Relaxed structures: Zn2SnGeO6

A uniaxial stress strained Zn2SnGeO6 along [0001]. Positive strain is tensile. The atoms and the rest of the lattice relaxed, so that the only stress is the imposed one.

Zn2SnGeO6 (R3), -1.5% uniaxial strain along [0001], relaxed in PBEsol (VASP):
{"group": "R3", "cell": {"a": 5.18, "c": 13.38}, "sites": [["Ge", "3a", 0, 0, 0.0004], ["O", "9b", 0.0365, 0.7017, 0.0696], ["O", "9b", 0.0506, 0.3696, 0.5749], ["Sn", "3a", 0, 0, 0.5031], ["Zn", "3a", 0, 0, 0.2816], ["Zn", "3a", 0, 0, 0.7788]]}

Zn2SnGeO6 (R3), +1.5% uniaxial strain along [0001], relaxed in PBEsol (VASP):
{"group": "R3", "cell": {"a": 5.142, "c": 13.787}, "sites": [["Ge", "3a", 0, 0, 0.9992], ["O", "9b", 0.0373, 0.7017, 0.0687], ["O", "9b", 0.0502, 0.369, 0.5747], ["Sn", "3a", 0, 0, 0.5022], ["Zn", "3a", 0, 0, 0.2852], ["Zn", "3a", 0, 0, 0.7806]]}

Zn2SnGeO6 (R3), +3% uniaxial strain along [0001], relaxed in PBEsol (VASP):
{"group": "R3", "cell": {"a": 5.124, "c": 13.991}, "sites": [["Ge", "3a", 0, 0, 0.9986], ["O", "9b", 0.0376, 0.7017, 0.0683], ["O", "9b", 0.0499, 0.3685, 0.5747], ["Sn", "3a", 0, 0, 0.5018], ["Zn", "3a", 0, 0, 0.2867], ["Zn", "3a", 0, 0, 0.7812]]}

Zn2SnGeO6 (R3), +3% uniaxial strain along [0001], other dimensions held, relaxed in PBEsol (VASP):
{"group": "R3", "cell": {"a": 5.161, "c": 13.991}, "sites": [["Ge", "3a", 0, 0, 0.9988], ["O", "9b", 0.0376, 0.7017, 0.0684], ["O", "9b", 0.0501, 0.3686, 0.5747], ["Sn", "3a", 0, 0, 0.502], ["Zn", "3a", 0, 0, 0.2863], ["Zn", "3a", 0, 0, 0.781]]}
